Relaxed structures: Y4Sc4Si4O19F

A second F atom was put on O sites at different distances from the first, in F-doped YScSiO5. All runs used one cell of 32 atoms, in which the atoms and the lattice relaxed.

Y4Sc4Si4O19F (P1), spin-polarized, relaxed in PBEsol:
32
Lattice="0.0298 -6.547 -0.0455 -7.0953 3.3052 -0.0003 -1.6783 3.22 -8.6859" pbc="T T T"
Si -6.434 0.577 -8.268
Sc -7.386 4.109 -8.18
O -4.845 0.887 -8.148
O -7.396 1.923 -8.101
O -3.673 3.321 -7.579
O -2.21 0.656 -7.483
O -6.917 -0.569 -7.197
Y -2.293 -1.621 -6.832
Sc -3.668 1.544 -6.441
F -6.348 3.771 -5.99
O -3.759 -0.556 -5.613
O -5.608 1.446 -5.413
O -2.599 -3.474 -5.327
Y -5.886 -0.686 -5.152
O -1.07 -1.064 -4.967
Si -6.607 2.569 -4.838
Si -2.128 -3.92 -3.824
O -7.666 -1.129 -3.82
Y -2.843 -0.75 -3.515
O -6.065 3.128 -3.44
O -3.161 1.416 -3.341
O -4.992 -0.548 -3.101
O -2.32 -2.743 -2.707
Sc -5.006 1.583 -2.257
Y -6.501 -1.609 -1.922
O -1.73 -0.478 -1.492
O -6.607 0.665 -1.347
O -5.18 -3.209 -1.063
Sc -1.461 -2.473 -0.757
O -1.326 -4.606 -0.572
O -3.896 0.893 -0.605
Si -2.318 0.6 -0.414

Y2Sc2Si2O9F (P1), close pair, relaxed in PBEsol:
32
Lattice="0.1155 -6.4328 -0.0771 -7.2555 3.3387 0.0815 -1.6655 3.1431 -8.6701" pbc="T T T"
Si -6.349 0.58 -8.327
O -4.764 0.921 -8.151
O -7.426 1.837 -8.086
Sc -7.366 3.928 -8.002
O -3.683 3.277 -7.554
O -2.085 0.604 -7.53
O -6.801 -0.606 -7.291
Y -2.293 -1.578 -6.719
Sc -3.525 1.507 -6.463
F -6.555 3.619 -5.849
O -3.912 -0.593 -5.655
O -2.392 -3.47 -5.357
F -5.042 1.614 -5.201
Y -6.097 -0.47 -5.142
O -1.435 -0.492 -4.888
Si -7.134 2.326 -4.67
Si -2.009 -3.864 -3.813
O -7.742 -1.087 -3.693
Y -3.037 -0.698 -3.464
O -6.399 2.954 -3.311
O -3.217 1.48 -3.188
O -5.189 -0.395 -3.078
O -2.156 -2.612 -2.773
Sc -5.138 1.628 -2.313
Y -6.609 -1.593 -1.887
O -1.801 -0.443 -1.47
O -5.016 -3.023 -1.191
O -6.633 0.79 -1.158
Sc -1.381 -2.405 -0.829
O -1.304 -4.48 -0.646
O -3.998 0.896 -0.556
Si -2.399 0.632 -0.397

Y2Sc2Si2O9F (P1), middle pair, spin-polarized, relaxed in PBEsol:
32
Lattice="-0.0183 -6.5897 -0.0413 -7.0726 3.2756 -0.0106 -1.6653 3.2357 -8.8026" pbc="T T T"
Si -6.287 0.485 -8.459
Sc -7.447 4.281 -8.309
O -4.754 0.865 -8.242
F -7.235 1.875 -8.108
O -3.722 3.315 -7.658
O -2.193 0.549 -7.519
O -6.884 -0.527 -7.345
Y -2.403 -1.664 -6.885
Sc -3.637 1.536 -6.525
F -6.382 3.831 -5.962
O -3.8 -0.579 -5.686
O -5.599 1.486 -5.554
O -2.669 -3.533 -5.388
Y -5.923 -0.638 -5.242
O -1.103 -1.119 -5.071
Si -6.63 2.549 -4.909
O -7.703 -1.248 -3.961
Si -2.185 -3.981 -3.881
Y -2.874 -0.786 -3.553
O -3.168 1.407 -3.366
O -6.162 2.969 -3.434
O -5.036 -0.607 -3.22
O -2.262 -2.779 -2.781
Sc -5.049 1.519 -2.245
Y -6.584 -1.715 -2.078
O -1.875 -0.505 -1.51
O -6.55 0.417 -1.357
O -5.048 -3.048 -1.175
Sc -1.4 -2.473 -0.775
O -3.902 0.984 -0.558
O -1.296 -4.714 -0.526
Si -2.334 0.593 -0.391
